Relaxed structures: ScAuSi

The amount of Ti in ScAuSi was varied, by putting it in place of one Sc atom (site 1 of 2) in cells of 24 and 12 atoms. In each cell the atoms and the lattice relaxed.

Ti substituting for Sc (site 1 of 2) in ScAuSi (P-6m2), 12.5% Ti, relaxed in r2SCAN (VASP):
{"group": "Fmm2", "cell": {"a": 8.394, "b": 13.668, "c": 14.66}, "sites": [["Au", "8c", 0, 0.1082, 0.83], ["Au", "8c", 0, 0.1087, 0.3323], ["Au", "16e", 0.247, 0.1075, 0.085], ["Sc", "4a", 0, 0, 0.4992], ["Sc", "8b", 0.25, 0.25, 0.2578], ["Sc", "8c", 0, 0.2488, 0.9935], ["Sc", "8d", 0.2483, 0, 0.2504], ["Si", "8c", 0, 0.1505, 0.6647], ["Si", "8c", 0, 0.1509, 0.167], ["Si", "16e", 0.2482, 0.1331, 0.9181], ["Ti", "4a", 0, 0, 0.9971]]}

Ti substituting for Sc (site 1 of 2) in ScAuSi (P-6m2), 12.5% Ti, relaxed in PBEsol (Quantum ESPRESSO):
{"group": "Fmm2", "cell": {"a": 8.389, "b": 13.313, "c": 14.617}, "sites": [["Au", "8c", 0, 0.1089, 0.8312], ["Au", "8c", 0, 0.1096, 0.3325], ["Au", "16e", 0.248, 0.1084, 0.0845], ["Sc", "4a", 0, 0, 0.4992], ["Sc", "8b", 0.25, 0.25, 0.2552], ["Sc", "8c", 0, 0.2483, 0.9957], ["Sc", "8d", 0.2486, 0, 0.2504], ["Si", "8c", 0, 0.147, 0.1667], ["Si", "8c", 0, 0.1477, 0.6653], ["Si", "16e", 0.2489, 0.1346, 0.9178], ["Ti", "4a", 0, 0, 0.9977]]}

Ti substituting for Sc (site 1 of 2) in ScAuSi (P-6m2), 25% Ti, relaxed in r2SCAN (VASP):
12
Lattice="2.1092 -3.6532 0 -2.1092 -3.6532 0 0 0 -13.4307" pbc="T T T"
Au 0 -2.435 -11.996
Si 0 -4.871 -11.744
Sc 0 0 -10.166
Si 0 -4.871 -8.727
Au 0 -2.435 -8.209
Sc 0 0 -6.715
Au 0 -2.435 -5.222
Si 0 -4.871 -4.704
Sc 0 0 -3.265
Si 0 -4.871 -1.687
Au 0 -2.435 -1.435
Ti 0 0 0

Ti substituting for Sc (site 1 of 2) in ScAuSi (P-6m2), 25% Ti, relaxed in PBEsol (Quantum ESPRESSO):
12
Lattice="2.1053 -3.6464 0 -2.1053 -3.6464 0 0 0 -13.094" pbc="T T T"
Au 0 -2.431 -11.68
Si 0 -4.862 -11.452
Sc 0 0 -9.907
Si 0 -4.862 -8.491
Au 0 -2.431 -8.016
Sc 0 0 -6.547
Au 0 -2.431 -5.078
Si 0 -4.862 -4.603
Sc 0 0 -3.187
Si 0 -4.862 -1.642
Au 0 -2.431 -1.414
Ti 0 0 0
